Relaxed structures: F

Hydrostatic pressure was applied to F. The atoms and the lattice relaxed at each pressure.

F (Cmce), relaxed in rVV10 (Quantum ESPRESSO) (doubtful: two programs disagree under rVV10):
{"group": "Cmce", "cell": {"a": 5.111, "b": 3.25, "c": 6.326}, "sites": [["F", "8f", 0, 0.1023, 0.1018]]}

F (Cmce), relaxed in LDA (GPAW) (doubtful: it relaxed to a cell whose proportions differ from the given one's by over 8%):
{"group": "Cmce", "cell": {"a": 4.822, "b": 3.048, "c": 6.018}, "sites": [["F", "8f", 0, 0.1089, 0.1031]]}

F (Cmce), relaxed in PBEsol+D3(BJ) (SIESTA) (doubtful: it relaxed to a cell whose proportions differ from the given one's by over 8%):
{"group": "Cmce", "cell": {"a": 5.173, "b": 3.371, "c": 6.258}, "sites": [["F", "8f", 0, 0.1002, 0.1003]]}

F (Cmce), at 1 GPa, relaxed in HSE06+D3 (VASP) (doubtful: two programs disagree under rVV10):
{"group": "Cmce", "cell": {"a": 4.97, "b": 3.385, "c": 6.603}, "sites": [["F", "8f", 0, 0.0925, 0.0939]]}

F (Cmce), at 1 GPa, relaxed in rVV10 (Quantum ESPRESSO) (doubtful: two programs disagree under rVV10):
{"group": "Cmce", "cell": {"a": 4.944, "b": 3.18, "c": 6.236}, "sites": [["F", "8f", 0, 0.1061, 0.103]]}

F (Cmce), at 1 GPa, relaxed in r2SCAN+D3(BJ) (our DFT code) (doubtful: two programs disagree under rVV10):
{"group": "Cmce", "cell": {"a": 4.867, "b": 3.224, "c": 6.447}, "sites": [["F", "8f", 0, 0.0973, 0.0971]]}

F (Cmce), at 1 GPa, relaxed in LDA (GPAW):
{"group": "Cmce", "cell": {"a": 4.728, "b": 3.002, "c": 5.986}, "sites": [["F", "8f", 0, 0.1102, 0.1038]]}

F (Cmce), at 1 GPa, relaxed in PBEsol+D3(BJ) (SIESTA):
{"group": "Cmce", "cell": {"a": 4.984, "b": 3.226, "c": 6.188}, "sites": [["F", "8f", 0, 0.1046, 0.1016]]}

F (Cmce), at 2 GPa, relaxed in rVV10 (Quantum ESPRESSO) (doubtful: two programs disagree under rVV10):
{"group": "Cmce", "cell": {"a": 4.839, "b": 3.131, "c": 6.171}, "sites": [["F", "8f", 0, 0.109, 0.1039]]}

F (Cmce), at 2 GPa, relaxed in LDA (GPAW):
{"group": "Cmce", "cell": {"a": 4.647, "b": 2.972, "c": 5.949}, "sites": [["F", "8f", 0, 0.1119, 0.1044]]}

F (Cmce), at 2 GPa, relaxed in PBEsol+D3(BJ) (SIESTA):
{"group": "Cmce", "cell": {"a": 4.883, "b": 3.143, "c": 6.116}, "sites": [["F", "8f", 0, 0.107, 0.1031]]}

F (Cmce), at 3 GPa, relaxed in HSE06+D3 (VASP) (doubtful: two programs disagree under rVV10):
{"group": "Cmce", "cell": {"a": 4.758, "b": 3.26, "c": 6.384}, "sites": [["F", "8f", 0, 0.0989, 0.0962]]}

F (Cmce), at 3 GPa, relaxed in rVV10 (Quantum ESPRESSO) (doubtful: two programs disagree under rVV10):
{"group": "Cmce", "cell": {"a": 4.759, "b": 3.093, "c": 6.122}, "sites": [["F", "8f", 0, 0.1111, 0.1046]]}

F (Cmce), at 3 GPa, relaxed in r2SCAN+D3(BJ) (our DFT code) (doubtful: two programs disagree under rVV10):
{"group": "Cmce", "cell": {"a": 4.672, "b": 3.115, "c": 6.29}, "sites": [["F", "8f", 0, 0.1022, 0.0992]]}

F (Cmce), at 3 GPa, relaxed in LDA (GPAW):
{"group": "Cmce", "cell": {"a": 4.579, "b": 2.955, "c": 5.909}, "sites": [["F", "8f", 0, 0.1138, 0.1049]]}

F (Cmce), at 3 GPa, relaxed in PBEsol+D3(BJ) (SIESTA):
{"group": "Cmce", "cell": {"a": 4.769, "b": 3.102, "c": 6.077}, "sites": [["F", "8f", 0, 0.1091, 0.1037]]}
